Computed properties of Zr2Ti4TaMoGe4 (I4mm)

This crystal was built from ZrTi2TaGe2 (P4mm) by replacing 50% of the Ta by Mo in an ordered pattern.

Our DFT code relaxed the cell in r2SCAN, with our DFT code's soft PAW datasets, plane waves to 500 eV, Gaussian smearing of 0.1 eV. A copy was also relaxed with the hybrid HSE06 (our DFT code) and PBEsol (our DFT code).

Computing times, on virtual CPUs of a shared AMD EPYC server
Method | k-points | One run
r2SCAN (our DFT code) | 7×7×7 | 2.4 min on 1 CPU
PBEsol (our DFT code) | 7×7×7 | 84 s on 1 CPU
SCAN (VASP) | 7×7×7 | not given
TM (VASP) | 7×7×7 | not given
HSE06 (our DFT code) | 7×7×7 | 93 s on 12 CPUs
One run is the wall time to compute the 12-atom cell from scratch, at fixed geometry with those k-points, plus any analysis of its bands, orbitals and charges, which differs between methods.

r2SCAN: This metal's shear constants change too much with the k-mesh or smearing to give. HSE06 tends to make a metal's bands too wide and its moments too large, so a GGA is often nearer to measurement. The density of states is a broadened average over interpolated bands, and can be 20% or more from the value at the Fermi level itself.

data_Zr2Ti4TaMoGe4
_symmetry_space_group_name_H-M 'I4mm'
_symmetry_Int_Tables_number 107
_cell_length_a 5.237
_cell_length_b 5.237
_cell_length_c 14.752
_cell_angle_alpha 90
_cell_angle_beta 90
_cell_angle_gamma 90
loop_
_atom_site_label
_atom_site_fract_x
_atom_site_fract_y
_atom_site_fract_z
Ti1 0.2507 0.2507 0.1866
Ge1 0 0.5 0.3159
Ge2 0 0 0.0548
Ge3 0 0 0.5542
Zr1 0 0.5 0.0001
Mo1 0 0 0.3663
Ta1 0 0 0.865

Formation energy (eV/atom): r2SCAN gives −0.575, HSE06 gives −0.584, PBEsol gives −0.592
Volume per atom (Å³): r2SCAN gives 16.86, HSE06 gives 16.72, PBEsol gives 16.45
Bulk modulus (GPa): r2SCAN gives 154, PBEsol gives 158
Density of states within 0.4 eV of E_F (states/eV per atom): r2SCAN gives 0.69, HSE06 gives 0.55, PBEsol gives 0.72
Shear modulus (GPa): PBEsol gives 63

It has no band gap in r2SCAN. It has none in HSE06 either.

At 0 K, PBEsol finds no imaginary vibration at the zone centre. Its r2SCAN energy of mixing from ZrTi2TaGe2 and ZrTi2MoGe2 in the P4mm structure is +5 meV/atom.